Relaxed structures: Sc2AlN3

The amount of Si in Sc2AlN3 was varied, by putting it in place of one N atom (next to 3 Al and 3 Sc) in cells of 54, 24 and 12 atoms. In each cell the atoms and the lattice relaxed.

Si substituting for N (next to 3 Al and 3 Sc) in Sc2AlN3 (P-3m1), 3.7% Si, relaxed in PBEsol (VASP):
{"group": "R3m", "cell": {"a": 9.367, "c": 22.485}, "sites": [["Al", "9b", 0.1966, 0.3933, 0.4475], ["Al", "9b", 0.2182, 0.1091, 0.1096], ["Al", "9b", 0.2219, 0.4437, 0.1127], ["N", "3a", 0, 0, 0.1607], ["N", "3a", 0, 0, 0.4963], ["N", "9b", 0.1023, 0.5512, 0.393], ["N", "9b", 0.1073, 0.2145, 0.3939], ["N", "9b", 0.1106, 0.2213, 0.0604], ["N", "9b", 0.2215, 0.1107, 0.9435], ["N", "9b", 0.222, 0.444, 0.9439], ["N", "9b", 0.222, 0.444, 0.2796], ["N", "18c", 0.0103, 0.3371, 0.1617], ["Sc", "3a", 0, 0, 0.0007], ["Sc", "3a", 0, 0, 0.335], ["Sc", "3a", 0, 0, 0.6748], ["Sc", "9b", 0.102, 0.551, 0.5535], ["Sc", "9b", 0.109, 0.2179, 0.5566], ["Sc", "9b", 0.1105, 0.5552, 0.8861], ["Sc", "18c", 0.0003, 0.3322, 0.0024], ["Si", "3a", 0, 0, 0.8072]]}

Si substituting for N (next to 3 Al and 3 Sc) in Sc2AlN3 (P-3m1), 8.33% Si, spin-polarized, relaxed in PBEsol (VASP):
{"group": "P3m1", "cell": {"a": 6.344, "c": 7.551}, "sites": [["Al", "1c", "2/3", "1/3", 0.9936], ["Al", "3d", 0.1916, 0.3831, 0.0027], ["N", "1b", "1/3", "2/3", 0.8491], ["N", "1c", "2/3", "1/3", 0.4987], ["N", "3d", 0.0047, 0.5024, 0.1511], ["N", "3d", 0.1675, 0.335, 0.5026], ["N", "3d", 0.3465, 0.1732, 0.8403], ["Sc", "1a", 0, 0, 0.6864], ["Sc", "1b", "1/3", "2/3", 0.3385], ["Sc", "3d", 0.3452, 0.1726, 0.3353], ["Sc", "3d", 0.5015, 0.0029, 0.6729], ["Si", "1a", 0, 0, 0.1188]]}

Si substituting for N (next to 3 Al and 3 Sc) in Sc2AlN3 (P-3m1), 16.7% Si, relaxed in PBEsol (VASP):
12
Lattice="3.0808 0 0 -1.5404 2.6681 0 0 0 16.6259" pbc="T T T"
Si 1.54 0.889 1.273
Sc 0 1.779 3.477
N 0 0 4.665
Sc 1.54 0.889 6.016
N 0 1.779 7.335
Al 0 0 8.435
N 1.54 0.889 9.577
Sc 0 1.779 10.858
N 0 0 12.22
Sc 1.54 0.889 13.438
N 0 1.779 14.914
Al 0 0 15.861
